Relaxed structures: SiO2

The amount of Fe in SiO2 was varied, by putting it in place of one Si atom in cells of 48, 24 and 12 atoms. In each cell the atoms and the lattice relaxed.

SiO2 (P41212), relaxed in WC (Quantum ESPRESSO):
{"group": "P4_12_12", "cell": {"a": 5.049, "c": 7.045}, "sites": [["O", "8b", 0.0992, 0.7599, 0.4271], ["Si", "4a", 0.2034, 0.2034, 0]]}

Fe substituting for Si in SiO2 (P41212), 6.25% Fe, spin-polarized, relaxed in r2SCAN (our DFT code):
{"group": "C2", "cell": {"a": 13.991, "b": 13.917, "c": 9.958, "beta": 134.49}, "sites": [["Fe", "2a", 0, 0.9017, 0], ["O", "4c", 0.0524, 0.274, 0.6728], ["O", "4c", 0.0541, 0.3257, 0.9304], ["O", "4c", 0.0657, 0.7999, 0.678], ["O", "4c", 0.0895, 0.8412, 0.9595], ["O", "4c", 0.105, 0.1482, 0.9113], ["O", "4c", 0.1092, 0.7291, 0.3195], ["O", "4c", 0.1166, 0.9328, 0.5491], ["O", "4c", 0.118, 0.4071, 0.5558], ["O", "4c", 0.1209, 0.4568, 0.1723], ["O", "4c", 0.13, 0.9595, 0.2168], ["O", "4c", 0.1413, 0.6679, 0.9223], ["O", "4c", 0.1415, 0.2174, 0.3494], ["O", "4c", 0.1825, 0.5816, 0.5376], ["O", "4c", 0.2101, 0.5313, 0.8198], ["O", "4c", 0.2147, 0.0235, 0.8534], ["O", "4c", 0.2249, 0.1027, 0.6214], ["Si", "2a", 0, 0.3904, 0], ["Si", "2b", 0, 0.3411, 0.5], ["Si", "2b", 0, 0.8676, 0.5], ["Si", "4c", 0.0159, 0.2416, 0.7884], ["Si", "4c", 0.0451, 0.7597, 0.8078], ["Si", "4c", 0.2202, 0.4951, 0.6764], ["Si", "4c", 0.2314, 0.6568, 0.4719], ["Si", "4c", 0.2347, 0.0039, 0.7148], ["Si", "4c", 0.2422, 0.0939, 0.006]]}

Fe substituting for Si in SiO2 (P41212), 6.25% Fe, spin-polarized, relaxed in PBEsol (our DFT code):
{"group": "C2", "cell": {"a": 14.17, "b": 14.039, "c": 10.068, "beta": 134.58}, "sites": [["Fe", "2a", 0, 0.8981, 0], ["O", "4c", 0.0498, 0.2756, 0.6703], ["O", "4c", 0.0503, 0.3244, 0.9259], ["O", "4c", 0.0639, 0.8041, 0.6762], ["O", "4c", 0.0858, 0.8395, 0.9551], ["O", "4c", 0.1043, 0.1491, 0.9074], ["O", "4c", 0.1091, 0.7272, 0.3254], ["O", "4c", 0.117, 0.9364, 0.5521], ["O", "4c", 0.1187, 0.408, 0.5601], ["O", "4c", 0.1215, 0.4545, 0.1696], ["O", "4c", 0.13, 0.955, 0.2138], ["O", "4c", 0.1411, 0.6698, 0.9159], ["O", "4c", 0.1417, 0.2151, 0.3522], ["O", "4c", 0.1867, 0.579, 0.5422], ["O", "4c", 0.2141, 0.5325, 0.8236], ["O", "4c", 0.2185, 0.0262, 0.8578], ["O", "4c", 0.2312, 0.1026, 0.6287], ["Si", "2a", 0, 0.3884, 0], ["Si", "2b", 0, 0.3426, 0.5], ["Si", "2b", 0, 0.8717, 0.5], ["Si", "4c", 0.0138, 0.2414, 0.7844], ["Si", "4c", 0.0432, 0.7602, 0.8026], ["Si", "4c", 0.223, 0.494, 0.6812], ["Si", "4c", 0.2309, 0.6546, 0.4722], ["Si", "4c", 0.2373, 0.0047, 0.7196], ["Si", "4c", 0.242, 0.096, 0.0065]]}

Fe substituting for Si in SiO2 (P41212), 12.5% Fe, spin-polarized, relaxed in r2SCAN (our DFT code):
{"group": "C2", "cell": {"a": 15.526, "b": 7.211, "c": 6.835, "beta": 115.34}, "sites": [["Fe", "2a", 0, 0.7959, 0], ["O", "4c", 0.0284, 0.4368, 0.7119], ["O", "4c", 0.0448, 0.9545, 0.2188], ["O", "4c", 0.0925, 0.182, 0.5411], ["O", "4c", 0.0975, 0.6453, 0.0659], ["O", "4c", 0.159, 0.3022, 0.0802], ["O", "4c", 0.1633, 0.8445, 0.617], ["O", "4c", 0.208, 0.5575, 0.8765], ["O", "4c", 0.2243, 0.0797, 0.4136], ["Si", "2b", 0, 0.3068, 0.5], ["Si", "4c", 0.1224, 0.4843, 0.9308], ["Si", "4c", 0.1318, 0.0136, 0.4454], ["Si", "4c", 0.2467, 0.6982, 0.7493]]}

Fe substituting for Si in SiO2 (P41212), 12.5% Fe, spin-polarized, relaxed in PBEsol (our DFT code):
{"group": "C2", "cell": {"a": 15.721, "b": 7.282, "c": 6.879, "beta": 115.13}, "sites": [["Fe", "2a", 0, 0.792, 0], ["O", "4c", 0.0301, 0.4325, 0.711], ["O", "4c", 0.0478, 0.95, 0.2139], ["O", "4c", 0.0908, 0.1788, 0.5333], ["O", "4c", 0.0952, 0.6413, 0.0625], ["O", "4c", 0.1609, 0.3048, 0.078], ["O", "4c", 0.1641, 0.8477, 0.614], ["O", "4c", 0.2061, 0.5632, 0.8734], ["O", "4c", 0.2239, 0.0837, 0.4111], ["Si", "2b", 0, 0.3025, 0.5], ["Si", "4c", 0.1224, 0.4846, 0.9279], ["Si", "4c", 0.132, 0.0135, 0.44], ["Si", "4c", 0.2461, 0.7027, 0.7491]]}

Fe substituting for Si in SiO2 (P41212), 25% Fe, spin-polarized, relaxed in r2SCAN (our DFT code):
12
Lattice="4.8881 -0.2917 0.0388 -0.2917 4.8881 -0.0388 0.056 -0.056 7.1358" pbc="T T T"
Fe 0.8 0.8 0
O 1.071 4.09 0.46
O 1.017 1.704 1.521
Si 1.332 3.265 1.842
O 2.878 3.404 2.286
O 0.439 3.806 3.072
Si 3.8 3.744 3.568
O 3.862 0.383 4.064
O 3.46 2.822 4.85
Si 3.321 1.276 5.294
O 1.76 0.961 5.615
O 4.146 1.015 6.676

Fe substituting for Si in SiO2 (P41212), 25% Fe, spin-polarized, relaxed in PBEsol (our DFT code):
12
Lattice="4.9294 -0.3047 0.037 -0.3047 4.9294 -0.037 0.0532 -0.0532 7.2577" pbc="T T T"
Fe 0.84 0.84 0
O 1.088 4.188 0.509
O 0.981 1.76 1.511
Si 1.306 3.318 1.876
O 2.853 3.42 2.349
O 0.396 3.832 3.114
Si 3.794 3.741 3.629
O 3.886 0.343 4.144
O 3.473 2.8 4.909
Si 3.371 1.253 5.382
O 1.813 0.928 5.747
O 4.241 1.034 6.749

Fe substituting for Si in SiO2 (P41212), 25% Fe, spin-polarized, relaxed in WC (Quantum ESPRESSO):
12
Lattice="4.9724 -0.2872 0.0336 -0.2872 4.9724 -0.0336 0.0485 -0.0485 7.3097" pbc="T T T"
Fe 0.87 0.87 0
O 1.113 4.253 0.527
O 1.006 1.809 1.504
Si 1.317 3.368 1.891
O 2.861 3.472 2.384
O 0.381 3.862 3.121
Si 3.824 3.776 3.655
O 3.91 0.333 4.188
O 3.52 2.812 4.926
Si 3.416 1.268 5.419
O 1.858 0.958 5.805
O 4.301 1.065 6.782
